Relaxed structures: K6Fe2O5

A uniaxial stress strained K6Fe2O5 along [001]. Positive strain is tensile. The atoms and the rest of the lattice relaxed, so that the only stress is the imposed one.

K6Fe2O5 (Cm), spin-polarized, relaxed in HSE06 (VASP):
{"group": "Cm", "cell": {"a": 6.885, "b": 11.503, "c": 6.698, "beta": 92.55}, "sites": [["Fe", "2a", 0.0625, 0.5, 0.8542], ["Fe", "2a", 0.1641, 0, 0.487], ["K", "2a", 0.0188, 0, 0.9827], ["K", "2a", 0.2329, 0.5, 0.3327], ["K", "4b", 0.3701, 0.2126, 0.1539], ["K", "4b", 0.3722, 0.2408, 0.6602], ["O", "2a", 0.3099, 0, 0.7325], ["O", "4b", 0.0714, 0.1389, 0.3794], ["O", "4b", 0.1771, 0.3606, 0.9299]]}

K6Fe2O5 (Cm), spin-polarized, relaxed in PBEsol (VASP):
{"group": "Cm", "cell": {"a": 6.847, "b": 11.243, "c": 6.589, "beta": 94.44}, "sites": [["Fe", "2a", 0.0609, 0.5, 0.8501], ["Fe", "2a", 0.1679, 0, 0.4896], ["K", "2a", 0.0143, 0, 0.9853], ["K", "2a", 0.2332, 0.5, 0.3353], ["K", "4b", 0.371, 0.2063, 0.1524], ["K", "4b", 0.373, 0.242, 0.6581], ["O", "2a", 0.3043, 0, 0.7423], ["O", "4b", 0.0757, 0.1401, 0.3789], ["O", "4b", 0.175, 0.3591, 0.9273]]}

K6Fe2O5 (Cm), -0.8% uniaxial strain along [001], spin-polarized, relaxed in PBEsol (VASP):
{"group": "Cm", "cell": {"a": 6.868, "b": 11.26, "c": 6.537, "beta": 94.43}, "sites": [["Fe", "2a", 0.0614, 0.5, 0.8496], ["Fe", "2a", 0.1675, 0, 0.4899], ["K", "2a", 0.014, 0, 0.9855], ["K", "2a", 0.2332, 0.5, 0.3357], ["K", "4b", 0.3709, 0.206, 0.1522], ["K", "4b", 0.373, 0.2418, 0.6578], ["O", "2a", 0.3048, 0, 0.7437], ["O", "4b", 0.0755, 0.1399, 0.3787], ["O", "4b", 0.1751, 0.3593, 0.9271]]}

K6Fe2O5 (Cm), -0.8% uniaxial strain along [001], spin-polarized, relaxed in r2SCAN (VASP):
{"group": "Cm", "cell": {"a": 6.925, "b": 11.337, "c": 6.571, "beta": 94.12}, "sites": [["Fe", "2a", 0.0616, 0.5, 0.8487], ["Fe", "2a", 0.167, 0, 0.4912], ["K", "2a", 0.0147, 0, 0.989], ["K", "2a", 0.2347, 0.5, 0.3303], ["K", "4b", 0.3705, 0.2067, 0.1507], ["K", "4b", 0.3733, 0.2423, 0.6578], ["O", "2a", 0.3025, 0, 0.7479], ["O", "4b", 0.0743, 0.1394, 0.378], ["O", "4b", 0.1766, 0.3599, 0.9279]]}

K6Fe2O5 (Cm), +0.8% uniaxial strain along [001], spin-polarized, relaxed in PBEsol (VASP):
{"group": "Cm", "cell": {"a": 6.826, "b": 11.225, "c": 6.643, "beta": 94.45}, "sites": [["Fe", "2a", 0.0603, 0.5, 0.8506], ["Fe", "2a", 0.1683, 0, 0.4892], ["K", "2a", 0.0145, 0, 0.9849], ["K", "2a", 0.2333, 0.5, 0.3348], ["K", "4b", 0.371, 0.2065, 0.1527], ["K", "4b", 0.373, 0.2422, 0.6583], ["O", "2a", 0.3039, 0, 0.7408], ["O", "4b", 0.076, 0.1403, 0.3792], ["O", "4b", 0.1747, 0.359, 0.9275]]}

K6Fe2O5 (Cm), +0.8% uniaxial strain along [001], spin-polarized, relaxed in r2SCAN (VASP):
{"group": "Cm", "cell": {"a": 6.875, "b": 11.305, "c": 6.677, "beta": 94.0}, "sites": [["Fe", "2a", 0.0608, 0.5, 0.8494], ["Fe", "2a", 0.1675, 0, 0.4903], ["K", "2a", 0.0158, 0, 0.9882], ["K", "2a", 0.234, 0.5, 0.3285], ["K", "4b", 0.3708, 0.2074, 0.1517], ["K", "4b", 0.3734, 0.2429, 0.6587], ["O", "2a", 0.3017, 0, 0.7439], ["O", "4b", 0.0745, 0.1397, 0.3784], ["O", "4b", 0.1764, 0.3597, 0.9289]]}

K6Fe2O5 (Cm), +1.6% uniaxial strain along [001], spin-polarized, relaxed in PBEsol (VASP):
{"group": "Cm", "cell": {"a": 6.803, "b": 11.206, "c": 6.696, "beta": 94.41}, "sites": [["Fe", "2a", 0.0598, 0.5, 0.8511], ["Fe", "2a", 0.1686, 0, 0.4888], ["K", "2a", 0.0148, 0, 0.9844], ["K", "2a", 0.2333, 0.5, 0.3343], ["K", "4b", 0.3711, 0.2068, 0.1531], ["K", "4b", 0.373, 0.2424, 0.6587], ["O", "2a", 0.3034, 0, 0.739], ["O", "4b", 0.0762, 0.1405, 0.3794], ["O", "4b", 0.1746, 0.3587, 0.9279]]}

K6Fe2O5 (Cm), +1.6% uniaxial strain along [001], spin-polarized, relaxed in r2SCAN (VASP):
{"group": "Cm", "cell": {"a": 6.854, "b": 11.289, "c": 6.73, "beta": 94.09}, "sites": [["Fe", "2a", 0.0603, 0.5, 0.8499], ["Fe", "2a", 0.1676, 0, 0.4896], ["K", "2a", 0.0171, 0, 0.9882], ["K", "2a", 0.2336, 0.5, 0.3254], ["K", "4b", 0.3709, 0.2076, 0.1527], ["K", "4b", 0.3735, 0.2437, 0.6592], ["O", "2a", 0.3013, 0, 0.742], ["O", "4b", 0.0747, 0.1399, 0.3784], ["O", "4b", 0.1759, 0.3596, 0.9301]]}

K6Fe2O5 (Cm), +1.6% uniaxial strain along [001], other dimensions held, spin-polarized, relaxed in HSE06 (VASP):
{"group": "Cm", "cell": {"a": 6.884, "b": 11.504, "c": 6.808, "beta": 92.56}, "sites": [["Fe", "2a", 0.0615, 0.5, 0.8549], ["Fe", "2a", 0.1646, 0, 0.4863], ["K", "2a", 0.0192, 0, 0.9768], ["K", "2a", 0.2351, 0.5, 0.3277], ["K", "4b", 0.3702, 0.2134, 0.1561], ["K", "4b", 0.3705, 0.2409, 0.6615], ["O", "2a", 0.3115, 0, 0.7281], ["O", "4b", 0.0718, 0.1393, 0.3815], ["O", "4b", 0.1765, 0.3608, 0.9319]]}

K6Fe2O5 (Cm), +1.6% uniaxial strain along [001], other dimensions held, spin-polarized, relaxed in PBEsol (VASP):
{"group": "Cm", "cell": {"a": 6.847, "b": 11.243, "c": 6.696, "beta": 94.51}, "sites": [["Fe", "2a", 0.0597, 0.5, 0.8513], ["Fe", "2a", 0.1682, 0, 0.4887], ["K", "2a", 0.0148, 0, 0.9813], ["K", "2a", 0.235, 0.5, 0.3319], ["K", "4b", 0.3711, 0.2072, 0.1541], ["K", "4b", 0.372, 0.2421, 0.6592], ["O", "2a", 0.3051, 0, 0.738], ["O", "4b", 0.0763, 0.1403, 0.3802], ["O", "4b", 0.1742, 0.3592, 0.9288]]}

K6Fe2O5 (Cm), +1.6% uniaxial strain along [001], other dimensions held, spin-polarized, relaxed in r2SCAN (VASP):
{"group": "Cm", "cell": {"a": 6.91, "b": 11.306, "c": 6.73, "beta": 94.45}, "sites": [["Fe", "2a", 0.0597, 0.5, 0.8496], ["Fe", "2a", 0.1679, 0, 0.4904], ["K", "2a", 0.0164, 0, 0.9868], ["K", "2a", 0.2361, 0.5, 0.3235], ["K", "4b", 0.3709, 0.2073, 0.1528], ["K", "4b", 0.3726, 0.2438, 0.6592], ["O", "2a", 0.3011, 0, 0.7438], ["O", "4b", 0.0755, 0.1399, 0.3787], ["O", "4b", 0.1754, 0.3598, 0.9302]]}
